Crystal record: BaIn2Te2Se2 (C2)

BaIn2Te2Se2 was built from BaIn2Te4 (I422) by replacing 50% of the Te by Se in an ordered pattern.

How was it computed?
Structure relaxed by HSE06 in our DFT code. Relaxed separately: r2SCAN (our DFT code) and r2SCAN+SOC (our DFT code).

Computing times, on virtual CPUs of a shared AMD EPYC server
Method | k-points | One run
HSE06 (our DFT code) | 4×4×4 | 1.7 min on 2 CPUs
r2SCAN (our DFT code) | 5×5×5 | 1.8 min on 1 CPU
r2SCAN+SOC (our DFT code) | 5×5×5 | 2.1 min on 2 CPUs
DD-PBE0 (VASP) | 3×3×3 | not given
One run is the wall time to compute the 7-atom cell from scratch, at fixed geometry with those k-points, plus any analysis of its bands, orbitals and charges, which differs between methods. One run of DD-PBE0 (VASP) leaves out the run for its permittivity. Semilocal runs correct the energies, forces and stresses of HSE06 (our DFT code) for a coarse k-mesh, and a single run's time leaves them out.

What does the calculation predict?
Property | Method and value
Band gap (eV) | HSE06 gives 2.31, r2SCAN gives 1.82, r2SCAN+SOC gives 1.66
Formation energy (eV/atom) | HSE06 gives −1.045, r2SCAN gives −1.091, r2SCAN+SOC gives −1.088
Volume per atom (Å³) | HSE06 gives 35.21, r2SCAN gives 35.29, r2SCAN+SOC gives 35.29
Harmonic-mean hole mass (m_e) | r2SCAN+SOC gives 0.61

In HSE06 the gap is indirect. Local-orbital LDA in the program SIESTA disagrees on the volume per atom, giving 32.01 Å³.

What is known of its stability?
At 0 K, HSE06 finds no imaginary vibration at the zone centre. Its HSE06 energy of mixing from BaIn2Te4 and BaIn2Se4 in the I422 structure is +13 meV/atom.

Where are the atoms?
The crystal is monoclinic (C2). Its primitive cell in extended XYZ format, in Å:
7
Lattice="-4.1151 4.2189 3.3514 4.3111 -4.2189 3.5875 4.1151 4.2189 -3.3514" pbc="T T T"
In 0 4.242 0
In 4.213 0.117 0.118
Te 2.723 -1.492 1.86
Te 1.588 2.727 1.727
Se 5.657 1.447 1.85
Se -1.346 5.666 1.738
Ba 0 8.387 0